Relaxed structures: Ba3SrNb2O9

Biaxial strain was applied to Ba3SrNb2O9 in the (0001) plane. Positive strain is tensile. Indices refer to the conventional cell of the ordered crystal (P-3m1). The atoms and the rest of the lattice relaxed, so that the only stress is the imposed one.

Ba3SrNb2O9 (P-3m1), -1.5% biaxial strain in the (0001) plane, relaxed in PBE (VASP):
{"group": "P-3m1", "cell": {"a": 5.917, "c": 7.884}, "sites": [["Ba", "1a", 0, 0, 0], ["Ba", "2d", "1/3", "2/3", 0.7149], ["Nb", "2d", "1/3", "2/3", 0.1678], ["O", "3e", 0, 0.5, 0], ["O", "6i", 0.1753, 0.3506, 0.2936], ["Sr", "1b", 0, 0, 0.5]]}

Ba3SrNb2O9 (P-3m1), +1.5% biaxial strain in the (0001) plane, relaxed in PBE (VASP):
{"group": "P-3m1", "cell": {"a": 6.097, "c": 7.623}, "sites": [["Ba", "1a", 0, 0, 0], ["Ba", "2d", "1/3", "2/3", 0.7047], ["Nb", "2d", "1/3", "2/3", 0.1702], ["O", "3e", 0, 0.5, 0], ["O", "6i", 0.179, 0.3581, 0.2999], ["Sr", "1b", 0, 0, 0.5]]}

Ba3SrNb2O9 (P-3m1), +3% biaxial strain in the (0001) plane, relaxed in PBE (VASP):
{"group": "P-3m1", "cell": {"a": 6.188, "c": 7.494}, "sites": [["Ba", "1a", 0, 0, 0], ["Ba", "2d", "1/3", "2/3", 0.6985], ["Nb", "2d", "1/3", "2/3", 0.1713], ["O", "3e", 0, 0.5, 0], ["O", "6i", 0.181, 0.3621, 0.3034], ["Sr", "1b", 0, 0, 0.5]]}

Ba3SrNb2O9 (P-3m1), +3% biaxial strain in the (0001) plane, other dimensions held, relaxed in PBE (VASP):
{"group": "P-3m1", "cell": {"a": 6.188, "c": 7.754}, "sites": [["Ba", "1a", 0, 0, 0], ["Ba", "2d", "1/3", "2/3", 0.7199], ["Nb", "2d", "1/3", "2/3", 0.1736], ["O", "3e", 0, 0.5, 0], ["O", "6i", 0.1796, 0.3592, 0.297], ["Sr", "1b", 0, 0, 0.5]]}
